Monoclinic Si2AsNO from first principles

Si2AsNO was derived from Si2N2O (Cmc21) by replacing 50% of the N by As in an ordered pattern.

How was it computed?
HSE06: hybrid DFT (VASP), gave the structure
r2SCAN: meta-GGA DFT (VASP), relaxed for itself
SevenNet-0: machine-learned potential, relaxed for itself
TM: meta-GGA DFT (VASP), at the HSE06 geometry

Computing times, on virtual CPUs of a shared Intel Xeon server
Method | k-points | One run
HSE06 (VASP) | 3×3×3 | not given
r2SCAN (VASP) | 5×5×5 | not given
TM (VASP) | 5×5×5 | not given
LAK (VASP) | 5×5×5 | not given
B3LYP (our DFT code) | 3×3×3 | 2 min on 1 CPU
HSE06+BSE (VASP) | 5×5×5 | not given
SevenNet-0 | n/a | under 1 s on 1 CPU
One run is the wall time to compute the 10-atom cell from scratch, at fixed geometry with those k-points, plus any analysis of its bands, orbitals and charges, which differs between methods. Semilocal runs correct the energies, forces and stresses of HSE06 (VASP) for a coarse k-mesh, and a single run's time leaves them out. The time of a method with +BSE in its name includes its semilocal bands and screening, but not the run whose gap it borrows.

Optical values are for the mean permittivity over polarisations, from direct transitions, broadened by 0.1 eV or more, and lack excitons, local fields and phonons. They have a k-mesh of their own (8×8×8), which can leave them a few per cent off. For HSE06 they come from its own bands, often on a coarser mesh. The onset of absorption is not the band gap. In tests on known crystals, it was typically 23% too low in PBEsol and 8% too low in r2SCAN, but 9% too high with the hybrid HSE06. In tests on transparent crystals, the index at 589 nm was typically 11% too high in PBEsol and 6% too high in r2SCAN, and 3 or 4% off with the hybrid HSE06. In tests on known crystals, the index and extinction at 193 nm were typically 0.1 off, and at times 0.6. A method whose gap is too narrow can find absorption in a crystal that is really transparent at that wavelength. TM is Tao and Mo's meta-GGA, which comes from an expansion of the density matrix. TM typically makes a semiconductor's gap 1.0 eV too narrow. The HSE06 k-mesh is coarse, which can put its gap about 0.05 eV off.

Where are the atoms?
data_Si2AsNO
_symmetry_space_group_name_H-M 'P21'
_symmetry_Int_Tables_number 4
_cell_length_a 5.181
_cell_length_b 5.365
_cell_length_c 6.153
_cell_angle_alpha 90
_cell_angle_beta 114.59
_cell_angle_gamma 90
loop_
_atom_site_label
_atom_site_fract_x
_atom_site_fract_y
_atom_site_fract_z
As1 0.3277 0.8831 0.3637
N1 0.3992 0.3469 0.0532
O1 0.947 0.4252 0.174
Si1 0.2893 0.4646 0.2695
Si2 0.3659 0.0191 0.0233

What does the calculation predict?
Band gap (eV): HSE06 gives 3.57, r2SCAN gives 3.09, TM gives 2.80
Formation energy (eV/atom): HSE06 gives −1.099, r2SCAN gives −1.151, SevenNet-0 gives −0.958
Volume per atom (Å³): HSE06 gives 15.55, r2SCAN gives 15.55, SevenNet-0 gives 15.74
Onset of strong absorption (10 per μm), in eV: HSE06 gives 3.89, r2SCAN gives 3.38, TM gives 3.07
Reflectance at 589 nm (%): HSE06 gives 16.8, r2SCAN gives 19.4, TM gives 21.7
Refractive index at 589 nm: HSE06 gives 2.39, r2SCAN gives 2.57, TM gives 2.75
Extinction coefficient at 193 nm: HSE06 gives 1.41, r2SCAN gives 1.61, TM gives 1.59

In HSE06 the gap is indirect. Excitons were added by the Bethe-Salpeter equation (HSE06+BSE, in VASP), on r2SCAN bands moved rigidly to the gap of HSE06. In tests, such excitons' binding energies lay 10 to 90% above those of published calculations. The ions are held still. In a polar crystal their screening weakens the real binding, at times severalfold if it is well under 1 eV. The equation's k-mesh and limited bands can put its refractive index 5% off, or 10% near the absorption edge. HSE06's gap is often 1 to 3 eV too narrow in a wide-gap crystal, and about 1 eV in a thin film, which puts the excitons too low by as much, and an index up to 15% too high. In HSE06+BSE, the lowest direct exciton's binding energy is 0.50 eV and the mean refractive index at 589 nm is 2.61. The binding energy counts from the smallest direct gap, and that exciton is dark or weak.

What is known of its stability?
At 0 K, SevenNet-0 finds no imaginary vibration in a supercell of 80 atoms.